Monoclinic Au3InAl from first principles

The starting structure is a calculated one from the Alexandria database (agm005757871).

How was it computed?
Structure relaxed by r2SCAN in the program VASP. Relaxed separately: PBEsol (VASP) and the machine-learned potential PET-MAD-S 1.6.

Computing times, on virtual CPUs of a shared Intel Xeon server
Method | k-points | One run
r2SCAN (VASP) | 6×7×4 | not given
r2SCAN (GPAW) | 6×7×4 | 2.6 min on 8 CPUs
PBEsol (VASP) | 6×7×4 | not given
v2-sregTM (VASP) | 6×7×4 | not given
HSE06 (VASP) | 6×8×4 | not given
PET-MAD-S 1.6 | n/a | under 1 s on 1 CPU
One run is the wall time to compute the 10-atom cell from scratch, at fixed geometry with those k-points, plus any analysis of its bands, orbitals and charges, which differs between methods. HSE06 (VASP) takes its exact exchange from every second k-point along each axis.

The density of states is a broadened average over interpolated bands, and can be 20% or more from the value at the Fermi level itself.

Where are the atoms?
data_Au3InAl
_symmetry_space_group_name_H-M 'P21/m'
_symmetry_Int_Tables_number 11
_cell_length_a 5.438
_cell_length_b 4.321
_cell_length_c 8.085
_cell_angle_alpha 90
_cell_angle_beta 91.53
_cell_angle_gamma 90
loop_
_atom_site_label
_atom_site_fract_x
_atom_site_fract_y
_atom_site_fract_z
Al1 0.837 0.25 0.0948
In1 0.467 0.25 0.6615
Au1 0.0473 0.75 0.2218
Au2 0.1571 0.75 0.5788
Au3 0.345 0.25 0.0635

What does the calculation predict?
Property | Method and value
Formation energy (eV/atom) | r2SCAN gives −0.266, PBEsol gives −0.260, PET-MAD-S 1.6 gives −0.262
Volume per atom (Å³) | r2SCAN gives 18.99, PBEsol gives 18.56, PET-MAD-S 1.6 gives 19.25
Bulk modulus (GPa) | PBEsol gives 106, PET-MAD-S 1.6 gives 91
Density of states at E_F (states/eV per atom) | r2SCAN gives 0.26, PBEsol gives 0.27
Shear modulus (GPa) | PBEsol gives 19, PET-MAD-S 1.6 gives 19
Debye temperature from elasticity (K) | PBEsol gives 156, PET-MAD-S 1.6 gives 154
Highest phonon at Γ (cm⁻¹) | PBEsol gives 274, PET-MAD-S 1.6 gives 282

It has no band gap in r2SCAN. It has none in HSE06 either.

What is known of its stability?
At 0 K, PBEsol finds no imaginary vibration at the zone centre.